Relaxed structures: AgAl

In AgAl, one Al atom in 16 was replaced by Zn, Ge or In. All runs used one cell of 32 atoms, in which the atoms and the lattice relaxed.

AgAl (Fd-3m), relaxed in r2SCAN:
{"group": "Fd-3m", "origin": 2, "cell": {"a": 8.077}, "sites": [["Ag", "16c", 0, 0, 0], ["Al", "16d", 0, 0, 0.5]]}

AgAl (Fd-3m), relaxed in PBEsol:
{"group": "Fd-3m", "origin": 2, "cell": {"a": 8.035}, "sites": [["Ag", "16c", 0, 0, 0], ["Al", "16d", 0, 0, 0.5]]}

AgAl (Fd-3m), relaxed in HSE06:
{"group": "Fd-3m", "origin": 2, "cell": {"a": 8.128}, "sites": [["Ag", "16c", 0, 0, 0], ["Al", "16d", 0, 0, 0.5]]}

Zn substituting for Al in AgAl (Fd-3m), 1 in 16, relaxed in r2SCAN:
{"group": "R-3m", "cell": {"a": 11.47, "c": 13.838}, "sites": [["Ag", "3a", 0, 0, 0], ["Ag", "9e", 0, 0.5, 0], ["Ag", "18g", 0, 0.2509, 0.5], ["Ag", "18h", 0.0831, 0.1661, 0.1671], ["Al", "9d", 0, 0.5, 0.5], ["Al", "18f", 0, 0.2501, 0], ["Al", "18h", 0.0836, 0.1671, 0.665], ["Zn", "3b", 0, 0, 0.5]]}

Zn substituting for Al in AgAl (Fd-3m), 1 in 16, relaxed in PBEsol:
{"group": "R-3m", "cell": {"a": 11.428, "c": 13.726}, "sites": [["Ag", "3a", 0, 0, 0], ["Ag", "9e", 0, 0.5, 0], ["Ag", "18g", 0, 0.2509, 0.5], ["Ag", "18h", 0.0831, 0.1661, 0.1671], ["Al", "9d", 0, 0.5, 0.5], ["Al", "18f", 0, 0.2503, 0], ["Al", "18h", 0.0834, 0.1669, 0.6647], ["Zn", "3b", 0, 0, 0.5]]}

Zn substituting for Al in AgAl (Fd-3m), 1 in 16, relaxed in HSE06:
{"group": "R-3m", "cell": {"a": 11.586, "c": 13.85}, "sites": [["Ag", "3a", 0, 0, 0], ["Ag", "9e", 0, 0.5, 0], ["Ag", "18g", 0, 0.2507, 0.5], ["Ag", "18h", 0.0831, 0.1663, 0.1668], ["Al", "9d", 0, 0.5, 0.5], ["Al", "18f", 0, 0.2501, 0], ["Al", "18h", 0.0838, 0.1675, 0.6659], ["Zn", "3b", 0, 0, 0.5]]}

Ge substituting for Al in AgAl (Fd-3m), 1 in 16, relaxed in r2SCAN:
{"group": "R-3m", "cell": {"a": 11.457, "c": 13.988}, "sites": [["Ag", "3a", 0, 0, 0], ["Ag", "9e", 0, 0.5, 0], ["Ag", "18g", 0, 0.2552, 0.5], ["Ag", "18h", 0.0827, 0.1653, 0.167], ["Al", "9d", 0, 0.5, 0.5], ["Al", "18f", 0, 0.2499, 0], ["Al", "18h", 0.0843, 0.1686, 0.6656], ["Ge", "3b", 0, 0, 0.5]]}

Ge substituting for Al in AgAl (Fd-3m), 1 in 16, relaxed in PBEsol:
{"group": "R-3m", "cell": {"a": 11.396, "c": 13.908}, "sites": [["Ag", "3a", 0, 0, 0], ["Ag", "9e", 0, 0.5, 0], ["Ag", "18g", 0, 0.2548, 0.5], ["Ag", "18h", 0.0827, 0.1654, 0.1671], ["Al", "9d", 0, 0.5, 0.5], ["Al", "18f", 0, 0.2498, 0], ["Al", "18h", 0.0842, 0.1684, 0.6653], ["Ge", "3b", 0, 0, 0.5]]}

Ge substituting for Al in AgAl (Fd-3m), 1 in 16, relaxed in HSE06:
{"group": "R-3m", "cell": {"a": 11.521, "c": 14.09}, "sites": [["Ag", "3a", 0, 0, 0], ["Ag", "9e", 0, 0.5, 0], ["Ag", "18g", 0, 0.2549, 0.5], ["Ag", "18h", 0.0827, 0.1653, 0.167], ["Al", "9d", 0, 0.5, 0.5], ["Al", "18f", 0, 0.2502, 0], ["Al", "18h", 0.0843, 0.1685, 0.6654], ["Ge", "3b", 0, 0, 0.5]]}

In substituting for Al in AgAl (Fd-3m), 1 in 16, relaxed in r2SCAN:
{"group": "R-3m", "cell": {"a": 11.484, "c": 14.055}, "sites": [["Ag", "3a", 0, 0, 0], ["Ag", "9e", 0, 0.5, 0], ["Ag", "18g", 0, 0.2557, 0.5], ["Ag", "18h", 0.0829, 0.1657, 0.1664], ["Al", "9d", 0, 0.5, 0.5], ["Al", "18f", 0, 0.2491, 0], ["Al", "18h", 0.086, 0.1719, 0.6707], ["In", "3b", 0, 0, 0.5]]}

In substituting for Al in AgAl (Fd-3m), 1 in 16, relaxed in PBEsol:
{"group": "R-3m", "cell": {"a": 11.421, "c": 13.979}, "sites": [["Ag", "3a", 0, 0, 0], ["Ag", "9e", 0, 0.5, 0], ["Ag", "18g", 0, 0.2555, 0.5], ["Ag", "18h", 0.0828, 0.1657, 0.1665], ["Al", "9d", 0, 0.5, 0.5], ["Al", "18f", 0, 0.2492, 0], ["Al", "18h", 0.0858, 0.1716, 0.6703], ["In", "3b", 0, 0, 0.5]]}

In substituting for Al in AgAl (Fd-3m), 1 in 16, relaxed in HSE06:
{"group": "R-3m", "cell": {"a": 11.555, "c": 14.151}, "sites": [["Ag", "3a", 0, 0, 0], ["Ag", "9e", 0, 0.5, 0], ["Ag", "18g", 0, 0.2554, 0.5], ["Ag", "18h", 0.0828, 0.1656, 0.1665], ["Al", "9d", 0, 0.5, 0.5], ["Al", "18f", 0, 0.2489, 0], ["Al", "18h", 0.0865, 0.1731, 0.671], ["In", "3b", 0, 0, 0.5]]}
